Crystal record: In3Ga3NPSb4 (Pmm2)

This crystal was derived from In6NPSb4 (Pmm2; itself made from InSb by substitution) by replacing 50% of the In by Ga in an ordered pattern.

How was it computed?
We optimised the atoms and lattice with plane-wave r2SCAN in our DFT code, keeping the symmetry. For comparison we relaxed it with PBEsol (our DFT code), the machine-learned potential PET-OMat-S and SOGGA (VASP).

Computing times, on virtual CPUs of a shared AMD EPYC server
Method | k-points | One run
r2SCAN (our DFT code) | 7×2×5 | 2.1 min on 1 CPU
PBEsol (our DFT code) | 7×2×5 | 90 s on 1 CPU
SOGGA (VASP) | 7×2×5 | not given
LAK (VASP) | 7×2×5 | not given
HSE06 (our DFT code) | 7×2×5 | 2.2 min on 4 CPUs
PET-OMat-S | n/a | under 1 s on 1 CPU
One run is the wall time to compute the 12-atom cell from scratch, at fixed geometry with those k-points, plus any analysis of its bands, orbitals and charges, which differs between methods.

A machine-learned potential finds that this structure, once disturbed, distorts and gains at least 32 meV per atom. The formation energy's elemental references include orthorhombic P. SOGGA is a GGA for solids, which keeps the gradient expansion to second order. The density of states is a broadened average over interpolated bands, and can be 20% or more from the value at the Fermi level itself.

Where are the atoms?
The crystal is orthorhombic (Pmm2). Its primitive cell in extended XYZ format, in Å:
12
Lattice="4.1781 0 0 0 12.752 0 0 0 5.9892" pbc="T T T"
N 2.089 6.376 1.425
P 0 0 4.583
Ga 0 10.744 5.826
Ga 0 2.008 5.826
Ga 0 6.376 0.507
In 2.089 0 3.125
In 2.089 4.673 2.768
In 2.089 8.079 2.768
Sb 2.089 10.55 1.406
Sb 2.089 2.202 1.406
Sb 0 4.391 4.646
Sb 0 8.361 4.646

What does the calculation predict?
Formation energy (eV/atom): r2SCAN gives −0.104, PBEsol gives 0.000, PET-OMat-S gives −0.019, SOGGA gives 0.027
Volume per atom (Å³): r2SCAN gives 26.59, PBEsol gives 26.16, PET-OMat-S gives 27.54, SOGGA gives 25.84
Density of states within 0.4 eV of E_F (states/eV per atom): r2SCAN gives 0.12, PBEsol gives 0.14, SOGGA gives 0.14

It has no band gap in r2SCAN. It has none in HSE06 either.

What is known of its stability?
At 0 K, r2SCAN finds it unstable, with imaginary vibration at the zone centre (down to 176i cm⁻¹).